Relaxed structures: AuGaTe2

In AuGaTe2, every Te atom was replaced by S or Se. Each began in the structure of AuGaTe2, and the atoms and the lattice relaxed within its symmetry.

AuGaTe2 (P1), relaxed in LDA (VASP):
4
Lattice="4.3028 -0.2027 -0.1997 0.3058 4.2959 -0.1428 0.0234 -0.0449 5.5701" pbc="T T T"
Au 4.228 0.084 0.139
Ga 1.884 2.721 0.168
Te 3.905 2.395 1.787
Te 1.968 0.649 4.092

AuGaTe2 (P1), relaxed in HSE06+D3(BJ) (our DFT code):
4
Lattice="4.3183 -0.2025 -0.213 0.3091 4.3126 -0.1541 0.0014 -0.0609 5.4661" pbc="T T T"
Au 4.247 0.077 0.118
Ga 1.897 2.722 0.151
Te 3.929 2.426 1.745
Te 1.93 0.63 3.991

AuGaTe2 (P1), relaxed in vdW-DF-cx (SIESTA):
4
Lattice="4.3666 -0.2205 -0.2338 0.2968 4.3699 -0.1795 -0.0181 -0.0867 5.6352" pbc="T T T"
Au 4.268 0.071 0.104
Ga 1.914 2.764 0.136
Te 3.965 2.412 1.809
Te 1.943 0.614 4.072

AuGaTe2 (P1), relaxed in rev-vdW-DF2 (CP2K):
4
Lattice="4.427 -0.1547 -0.2234 0.3696 4.4243 -0.1705 0.0045 -0.0706 5.8381" pbc="T T T"
Au 4.365 0.108 0.111
Ga 1.98 2.797 0.174
Te 4.055 2.553 1.806
Te 1.988 0.681 4.325

AuGaSe2 (P1), relaxed in rev-vdW-DF2 (CP2K):
4
Lattice="4.144 -0.0134 -0.0973 0.5067 5.1216 -0.0658 0.1145 0.011 4.7094" pbc="T T T"
Ga 1.812 2.934 0.474
Se 3.88 3.562 1.634
Se 2.087 1.197 3.554
Au 0.673 5.117 4.583

AuGaSe2 (P1), held on the lattice of AuGaTe2, relaxed in rVV10 (our DFT code):
4
Lattice="4.4961 -0.1416 -0.2037 0.3912 4.4922 -0.1495 0.0265 -0.0492 5.7472" pbc="T T T"
Au 0.396 4.486 -0.124
Ga 2.009 2.616 0.43
Se 4.068 2.965 1.679
Se 2.055 0.868 4.456

AuGaSe2 (P1), held on the lattice of AuGaTe2, relaxed in LDA (VASP):
4
Lattice="4.2477 -0.212 -0.1655 0.2917 4.3227 -0.1717 0.0655 -0.0857 5.5696" pbc="T T T"
Au 4.227 -0.181 -0.153
Ga 1.78 2.485 0.429
Se 3.816 2.762 1.654
Se 2.045 0.748 4.305

AuGaSe2 (P1), held on the lattice of AuGaTe2, relaxed in HSE06+D3(BJ) (our DFT code):
4
Lattice="4.3168 -0.1996 -0.2074 0.3118 4.3178 -0.1596 0.0077 -0.0688 5.4574" pbc="T T T"
Au 4.276 -0.18 -0.196
Ga 1.871 2.525 0.396
Se 3.902 2.736 1.618
Se 1.963 0.781 4.183

AuGaSe2 (P1), held on the lattice of AuGaTe2, relaxed in rev-vdW-DF2 (CP2K):
4
Lattice="4.4265 -0.1548 -0.2234 0.3696 4.423 -0.17 0.0046 -0.0698 5.8394" pbc="T T T"
Au 4.772 4.267 -0.37
Ga 1.96 2.586 0.415
Se 4.017 2.905 1.657
Se 2.008 0.803 4.546
